Computed properties of PbMn2Br6 (C2/m)

The starting structure is a calculated one from the Alexandria database (agm005670375).

Method
The geometry is from r2SCAN+D3(BJ) (our DFT code, 500 eV cutoff) under symmetry constraints. Single-point runs followed with the hybrid HSE06+D3(BJ) (our DFT code). Values from rVV10 (our DFT code) follow a separate relaxation.

Computing times, on virtual CPUs of a shared AMD EPYC server
Method | k-points | One run
r2SCAN+D3(BJ) (our DFT code) | 6×3×6 | 2.3 min on 1 CPU
r2SCAN+D3(BJ) (VASP) | 6×3×6 | not given
rVV10 (our DFT code) | 6×3×6 | 96 s on 1 CPU
r2SCAN+rVV10 (VASP) | 6×3×6 | not given
TASK (VASP) | 6×3×6 | not given
HISS (our DFT code) | 4×2×4 | 95 s on 2 CPUs
HSE06+D3(BJ) (our DFT code) | 4×2×4 | 98 s on 2 CPUs
PBEsol+DMFT (w2dynamics) | 10×4×10 | not given
One run is the wall time to compute the 9-atom cell from scratch, at fixed geometry with those k-points, plus any analysis of its bands, orbitals and charges, which differs between methods. Semilocal runs correct the energies, forces and stresses of HISS (our DFT code) and HSE06+D3(BJ) (our DFT code) for a coarse k-mesh, and a single run's time leaves them out. DMFT's k-points and times are for primitive cells, which can have fewer atoms, and one run covers its bands and all the iterations of its loop.

Spin-orbit coupling is left out of the properties listed below, though the crystal holds Pb. The formation energy's elemental references include the Br2 molecule and antiferromagnetic fcc Mn. The HSE06+D3(BJ) k-mesh is coarse, which can put its gap about 0.05 eV off. Bulk PbMn2Br6 was computed with parallel spins. At its relaxed geometry under rVV10, the lower of two antiparallel starts ends within 15 meV per magnetic atom, so the true order is left open.

Structure
The crystal is monoclinic (C2/m). Its primitive cell in extended XYZ format, in Å:
9
Lattice="0 3.9817 0 -1.6972 0 7.9712 8.4045 -1.9909 0.3018" pbc="T T T"
Mn 4.415 0 5.422
Mn 2.292 1.991 2.851
Br 1.857 0 4.655
Br 4.85 1.991 3.618
Br 2.823 0 1.079
Br 3.885 1.991 7.194
Br 7.017 0 6.048
Br -0.309 1.991 2.225
Pb 0 0 0

Properties
Property | r2SCAN+D3(BJ) | HSE06+D3(BJ) | rVV10
Band gap (eV) | 2.88 | 3.68 | 1.58
Formation energy (eV/atom) | −1.362 | n/a | −1.041
Spin moment per atom (μB) | 1.11 | 1.11 | 1.11
Volume per atom (Å³) | 29.87 | n/a | 30.08

In r2SCAN+D3(BJ) the valence edge is mainly Br p and Mn d; the conduction edge is mainly Mn d. Local-orbital LDA in the program CP2K disagrees on the volume per atom, giving 27.56 Å³. Dynamical mean-field theory (PBEsol+DMFT in w2dynamics; U = 6.8 eV and J = 0.76 eV on Mn d; a static U of 3 eV on Br p) describes the paramagnet at 600 K. Such results depend on U and J, and a gap is typically 0.6 eV off. The paramagnet is an insulator, whose states are 27% Mn d just below the gap and 1% just above. It has a gap of about 3.2 eV and unscreened d moments of up to 4.9 μB.

Stability
At 0 K, rVV10 finds no imaginary vibration at the zone centre.